Relaxed structures: LaRu3SiSb

Films of LaRu3SiSb with (11-20) faces were cut to different thicknesses. Each has the bulk's composition, and bare surfaces. The in-plane lattice was held at the bulk's, and all atoms relaxed.

The (11-20) surface of LaRu3SiSb (P-6m2), 5.7 Å film, relaxed in PBEsol (Quantum ESPRESSO):
12
Lattice="3.7961 0 0 0 9.9512 0 0 0 18.5709" pbc="T T F"
Ru 1.898 0.65 6.989
Sb 0 5.017 7.416
Si 0 1.725 7.915
Ru 1.898 3.199 8.133
La 0 8.508 8.101
Ru 1.898 5.779 9.096
Ru 1.898 0.803 9.474
Ru 1.898 8.175 10.438
La 0 3.533 10.47
Si 0 6.7 10.656
Sb 0 0.042 11.154
Ru 1.898 5.625 11.582

The (11-20) surface of LaRu3SiSb (P-6m2), 8.6 Å film, relaxed in PBEsol (Quantum ESPRESSO):
18
Lattice="3.7961 0 0 0 9.9512 0 0 0 21.4426" pbc="T T F"
Ru 1.898 0.744 6.71
Si 0 1.822 7.61
Sb 0 5.031 7.623
La 0 8.403 7.984
Ru 1.898 3.24 8.206
Ru 1.898 0.695 9.104
Ru 1.898 5.719 9.444
Sb 0 0.117 10.721
La 0 3.323 10.721
Si 0 6.681 10.721
Ru 1.898 8.231 10.721
Ru 1.898 5.719 11.999
Ru 1.898 0.695 12.339
Ru 1.898 3.24 13.237
La 0 8.403 13.459
Si 0 1.822 13.833
Sb 0 5.031 13.819
Ru 1.898 0.744 14.733

The (11-20) surface of LaRu3SiSb (P-6m2), 11.5 Å film, relaxed in PBEsol (Quantum ESPRESSO):
24
Lattice="3.7961 0 0 0 9.9512 0 0 0 24.3143" pbc="T T F"
Ru 1.898 0.625 6.826
Sb 0 5.007 7.54
Si 0 1.729 7.741
La 0 8.575 7.982
Ru 1.898 3.199 8.136
Ru 1.898 5.681 9.293
Ru 1.898 0.997 9.395
Ru 1.898 8.165 10.526
Si 0 6.619 10.557
La 0 3.318 10.697
Sb 0 0.011 10.845
Ru 1.898 5.83 11.936
Ru 1.898 0.854 12.379
Sb 0 4.987 13.469
La 0 8.293 13.617
Si 0 1.643 13.757
Ru 1.898 3.19 13.788
Ru 1.898 5.973 14.919
Ru 1.898 0.705 15.022
Ru 1.898 8.175 16.179
La 0 3.599 16.332
Si 0 6.704 16.573
Sb 0 0.032 16.774
Ru 1.898 5.6 17.488
